Cubic La2ScAlO6 from first principles

This crystal was derived from La2TiAlO6 (Fm-3m; itself made from LaAlO3 by substitution) by replacing Ti by Sc.

Method
Structure relaxed by PBEsol in the program VASP. Also run on that structure: LAK (VASP) and all-electron PBE (FLEUR). Relaxed separately: the machine-learned potential SevenNet-0.

Computing times, on virtual CPUs of a shared server
Method | k-points | One run
PBEsol (VASP) | 7×7×7 | not given
PBE (FLEUR) | 7×7×7 | 4.3 min on 2 CPUs
LAK (VASP) | 7×7×7 | not given
SevenNet-0 | n/a | under 1 s on 1 CPU
One run is the wall time to compute the 10-atom cell from scratch, at fixed geometry with those k-points, plus any analysis of its bands, orbitals and charges, which differs between methods.

A machine-learned potential finds that this structure, once disturbed, distorts and gains at least 66 meV per atom.

Structure
The crystal is cubic (Fm-3m). Its primitive cell in fractional coordinates:
a, b, c = 5.504, 5.504, 5.504 Å; α, β, γ = 60°, 60°, 60°
O 0.24 0.76 0.24
O 0.24 0.24 0.76
O 0.76 0.24 0.24
O 0.76 0.24 0.76
O 0.76 0.76 0.24
O 0.24 0.76 0.76
Al 0 0 0
Sc 0.5 0.5 0.5
La 0.25 0.25 0.25
La 0.75 0.75 0.75

Sc has 6 O at 2.02 Å; Al has 6 O at 1.87 Å.

Stability
At 0 K, SevenNet-0 finds it unstable, with imaginary vibration at the zone centre (down to 215i cm⁻¹).

Properties
Property | Method and value
Band gap (eV) | PBEsol gives 3.15, LAK gives 3.83, PBE gives 3.26
Formation energy (eV/atom) | PBEsol gives −3.471
Volume per atom (Å³) | PBEsol gives 11.79, SevenNet-0 gives 12.17
Bulk modulus (GPa) | SevenNet-0 gives 171
Harmonic-mean electron mass (m_e) | PBEsol gives 0.569, LAK gives 0.583, PBE gives 0.633

In PBEsol the gap is direct; the valence edge is mainly O p; the conduction edge is mainly La d.